Relaxed structures: GeSiC2

Hydrostatic pressure was applied to GeSiC2. The atoms and the lattice relaxed at each pressure.

GeSiC2 (P-4m2), at 2.5 GPa, relaxed in r2SCAN (VASP):
{"group": "P-4m2", "cell": {"a": 3.144, "c": 4.439}, "sites": [["C", "2g", 0, 0.5, 0.2641], ["Ge", "1b", 0.5, 0.5, 0], ["Si", "1d", 0, 0, 0.5]]}

GeSiC2 (P-4m2), at 2.5 GPa, relaxed in PBEsol (Quantum ESPRESSO):
{"group": "P-4m2", "cell": {"a": 3.143, "c": 4.434}, "sites": [["C", "2g", 0, 0.5, 0.2635], ["Ge", "1b", 0.5, 0.5, 0], ["Si", "1d", 0, 0, 0.5]]}

GeSiC2 (P-4m2), at 5 GPa, relaxed in r2SCAN (VASP):
{"group": "P-4m2", "cell": {"a": 3.133, "c": 4.423}, "sites": [["C", "2g", 0, 0.5, 0.2641], ["Ge", "1b", 0.5, 0.5, 0], ["Si", "1d", 0, 0, 0.5]]}

GeSiC2 (P-4m2), at 5 GPa, relaxed in PBEsol (Quantum ESPRESSO):
{"group": "P-4m2", "cell": {"a": 3.131, "c": 4.417}, "sites": [["C", "2g", 0, 0.5, 0.2635], ["Ge", "1b", 0.5, 0.5, 0], ["Si", "1d", 0, 0, 0.5]]}

GeSiC2 (P-4m2), at 10 GPa, relaxed in r2SCAN (VASP):
{"group": "P-4m2", "cell": {"a": 3.111, "c": 4.391}, "sites": [["C", "2g", 0, 0.5, 0.2641], ["Ge", "1b", 0.5, 0.5, 0], ["Si", "1d", 0, 0, 0.5]]}

GeSiC2 (P-4m2), at 10 GPa, relaxed in PBEsol (Quantum ESPRESSO):
{"group": "P-4m2", "cell": {"a": 3.109, "c": 4.384}, "sites": [["C", "2g", 0, 0.5, 0.2635], ["Ge", "1b", 0.5, 0.5, 0], ["Si", "1d", 0, 0, 0.5]]}
